Relaxed structures: W2IrCo

In W2IrCo, one Co atom in 8 was replaced by Fe, Ni or Cu. All runs used one cell of 32 atoms, in which the atoms and the lattice relaxed.

W2IrCo (P4/mmm), relaxed in r2SCAN+rVV10:
{"group": "P4/mmm", "cell": {"a": 3.801, "c": 3.829}, "sites": [["Co", "1a", 0, 0, 0], ["Ir", "1c", 0.5, 0.5, 0], ["W", "2e", 0, 0.5, 0.5]]}

W2IrCo (P4/mmm), relaxed in HSE06:
{"group": "P4/mmm", "cell": {"a": 3.797, "c": 3.831}, "sites": [["Co", "1a", 0, 0, 0], ["Ir", "1c", 0.5, 0.5, 0], ["W", "2e", 0, 0.5, 0.5]]}

W2IrCo (P4/mmm), relaxed in HSEsol:
{"group": "P4/mmm", "cell": {"a": 3.774, "c": 3.805}, "sites": [["Co", "1a", 0, 0, 0], ["Ir", "1c", 0.5, 0.5, 0], ["W", "2e", 0, 0.5, 0.5]]}

Fe substituting for Co in W2IrCo (P4/mmm), 1 in 8, relaxed in r2SCAN:
{"group": "I4/mmm", "cell": {"a": 10.794, "c": 7.663}, "sites": [["Co", "2b", 0, 0, 0.5], ["Co", "4c", 0, 0.5, 0], ["Co", "8h", 0.2499, 0.2499, 0.5], ["Fe", "2a", 0, 0, 0], ["Ir", "8i", 0, 0.2515, 0], ["Ir", "8j", 0, 0.2499, 0.5], ["W", "16k", 0.1249, 0.3751, 0.25], ["W", "16m", 0.1246, 0.1246, 0.2486]]}

Fe substituting for Co in W2IrCo (P4/mmm), 1 in 8, relaxed in PBEsol:
{"group": "I4/mmm", "cell": {"a": 10.759, "c": 7.629}, "sites": [["Co", "2b", 0, 0, 0.5], ["Co", "4c", 0, 0.5, 0], ["Co", "8h", 0.2499, 0.2499, 0.5], ["Fe", "2a", 0, 0, 0], ["Ir", "8i", 0, 0.2512, 0], ["Ir", "8j", 0, 0.2499, 0.5], ["W", "16k", 0.1249, 0.3751, 0.25], ["W", "16m", 0.1246, 0.1246, 0.2489]]}

Fe substituting for Co in W2IrCo (P4/mmm), 1 in 8, relaxed in r2SCAN+rVV10:
{"group": "I4/mmm", "cell": {"a": 10.766, "c": 7.643}, "sites": [["Co", "2b", 0, 0, 0.5], ["Co", "4c", 0, 0.5, 0], ["Co", "8h", 0.2499, 0.2499, 0.5], ["Fe", "2a", 0, 0, 0], ["Ir", "8i", 0, 0.2515, 0], ["Ir", "8j", 0, 0.2499, 0.5], ["W", "16k", 0.1249, 0.3751, 0.25], ["W", "16m", 0.1246, 0.1246, 0.2487]]}

Fe substituting for Co in W2IrCo (P4/mmm), 1 in 8, relaxed in HSE06:
{"group": "I4/mmm", "cell": {"a": 10.751, "c": 7.653}, "sites": [["Co", "2b", 0, 0, 0.5], ["Co", "4c", 0, 0.5, 0], ["Co", "8h", 0.2499, 0.2499, 0], ["Fe", "2a", 0, 0, 0], ["Ir", "8i", 0, 0.2519, 0], ["Ir", "8j", 0, 0.2499, 0.5], ["W", "16k", 0.1249, 0.3751, 0.25], ["W", "16m", 0.1246, 0.1246, 0.2482]]}

Fe substituting for Co in W2IrCo (P4/mmm), 1 in 8, relaxed in HSEsol:
{"group": "I4/mmm", "cell": {"a": 10.686, "c": 7.601}, "sites": [["Co", "2b", 0, 0, 0.5], ["Co", "4c", 0, 0.5, 0], ["Co", "8h", 0.2499, 0.2499, 0], ["Fe", "2a", 0, 0, 0], ["Ir", "8i", 0, 0.2518, 0], ["Ir", "8j", 0, 0.2499, 0.5], ["W", "16k", 0.1249, 0.3751, 0.25], ["W", "16m", 0.1245, 0.1245, 0.2482]]}

Ni substituting for Co in W2IrCo (P4/mmm), 1 in 8, relaxed in r2SCAN:
{"group": "I4/mmm", "cell": {"a": 10.768, "c": 7.7}, "sites": [["Co", "2b", 0, 0, 0.5], ["Co", "4c", 0, 0.5, 0], ["Co", "8h", 0.2498, 0.2498, 0], ["Ir", "8i", 0, 0.2494, 0], ["Ir", "8j", 0, 0.2501, 0.5], ["Ni", "2a", 0, 0, 0], ["W", "16k", 0.125, 0.375, 0.25], ["W", "16m", 0.1256, 0.1256, 0.2514]]}

Ni substituting for Co in W2IrCo (P4/mmm), 1 in 8, relaxed in PBEsol:
{"group": "I4/mmm", "cell": {"a": 10.734, "c": 7.665}, "sites": [["Co", "2b", 0, 0, 0.5], ["Co", "4c", 0, 0.5, 0], ["Co", "8h", 0.2498, 0.2498, 0], ["Ir", "8i", 0, 0.2495, 0], ["Ir", "8j", 0, 0.2501, 0.5], ["Ni", "2a", 0, 0, 0], ["W", "16k", 0.125, 0.375, 0.25], ["W", "16m", 0.1255, 0.1255, 0.2514]]}

Ni substituting for Co in W2IrCo (P4/mmm), 1 in 8, relaxed in r2SCAN+rVV10:
{"group": "I4/mmm", "cell": {"a": 10.74, "c": 7.68}, "sites": [["Co", "2b", 0, 0, 0.5], ["Co", "4c", 0, 0.5, 0], ["Co", "8h", 0.2498, 0.2498, 0], ["Ir", "8i", 0, 0.2494, 0], ["Ir", "8j", 0, 0.2501, 0.5], ["Ni", "2a", 0, 0, 0], ["W", "16k", 0.125, 0.375, 0.25], ["W", "16m", 0.1256, 0.1256, 0.2514]]}

Ni substituting for Co in W2IrCo (P4/mmm), 1 in 8, relaxed in HSE06:
{"group": "I4/mmm", "cell": {"a": 10.73, "c": 7.682}, "sites": [["Co", "2b", 0, 0, 0.5], ["Co", "4c", 0, 0.5, 0], ["Co", "8h", 0.2498, 0.2498, 0], ["Ir", "8i", 0, 0.2493, 0], ["Ir", "8j", 0, 0.25, 0.5], ["Ni", "2a", 0, 0, 0], ["W", "16k", 0.125, 0.375, 0.25], ["W", "16m", 0.1257, 0.1257, 0.2515]]}

Ni substituting for Co in W2IrCo (P4/mmm), 1 in 8, relaxed in HSEsol:
{"group": "I4/mmm", "cell": {"a": 10.664, "c": 7.63}, "sites": [["Co", "2b", 0, 0, 0.5], ["Co", "4c", 0, 0.5, 0], ["Co", "8h", 0.2498, 0.2498, 0], ["Ir", "8i", 0, 0.2494, 0], ["Ir", "8j", 0, 0.25, 0.5], ["Ni", "2a", 0, 0, 0], ["W", "16k", 0.125, 0.375, 0.25], ["W", "16m", 0.1257, 0.1257, 0.2514]]}

Cu substituting for Co in W2IrCo (P4/mmm), 1 in 8, relaxed in r2SCAN:
{"group": "I4/mmm", "cell": {"a": 10.766, "c": 7.723}, "sites": [["Co", "2b", 0, 0, 0.5], ["Co", "4c", 0, 0.5, 0], ["Co", "8h", 0.2497, 0.2497, 0], ["Cu", "2a", 0, 0, 0], ["Ir", "8i", 0, 0.2503, 0], ["Ir", "8j", 0, 0.2502, 0.5], ["W", "16k", 0.1249, 0.3751, 0.25], ["W", "16m", 0.1262, 0.1262, 0.2528]]}

Cu substituting for Co in W2IrCo (P4/mmm), 1 in 8, relaxed in PBEsol:
{"group": "I4/mmm", "cell": {"a": 10.732, "c": 7.685}, "sites": [["Co", "2b", 0, 0, 0.5], ["Co", "4c", 0, 0.5, 0], ["Co", "8h", 0.2497, 0.2497, 0], ["Cu", "2a", 0, 0, 0], ["Ir", "8i", 0, 0.2505, 0], ["Ir", "8j", 0, 0.2502, 0.5], ["W", "16k", 0.125, 0.375, 0.25], ["W", "16m", 0.1261, 0.1261, 0.2527]]}

Cu substituting for Co in W2IrCo (P4/mmm), 1 in 8, relaxed in r2SCAN+rVV10:
{"group": "I4/mmm", "cell": {"a": 10.737, "c": 7.702}, "sites": [["Co", "2b", 0, 0, 0.5], ["Co", "4c", 0, 0.5, 0], ["Co", "8h", 0.2497, 0.2497, 0], ["Cu", "2a", 0, 0, 0], ["Ir", "8i", 0, 0.2503, 0], ["Ir", "8j", 0, 0.2502, 0.5], ["W", "16k", 0.1249, 0.3751, 0.25], ["W", "16m", 0.1261, 0.1261, 0.2527]]}

Cu substituting for Co in W2IrCo (P4/mmm), 1 in 8, relaxed in HSE06:
{"group": "I4/mmm", "cell": {"a": 10.732, "c": 7.702}, "sites": [["Co", "2b", 0, 0, 0.5], ["Co", "4c", 0, 0.5, 0], ["Co", "8h", 0.2497, 0.2497, 0], ["Cu", "2a", 0, 0, 0], ["Ir", "8i", 0, 0.2505, 0], ["Ir", "8j", 0, 0.2503, 0.5], ["W", "16k", 0.1249, 0.3751, 0.25], ["W", "16m", 0.1262, 0.1262, 0.2529]]}

Cu substituting for Co in W2IrCo (P4/mmm), 1 in 8, relaxed in HSEsol:
{"group": "I4/mmm", "cell": {"a": 10.666, "c": 7.649}, "sites": [["Co", "2b", 0, 0, 0.5], ["Co", "4c", 0, 0.5, 0], ["Co", "8h", 0.2497, 0.2497, 0], ["Cu", "2a", 0, 0, 0], ["Ir", "8i", 0, 0.2504, 0], ["Ir", "8j", 0, 0.2503, 0.5], ["W", "16k", 0.1249, 0.3751, 0.25], ["W", "16m", 0.1262, 0.1262, 0.2529]]}
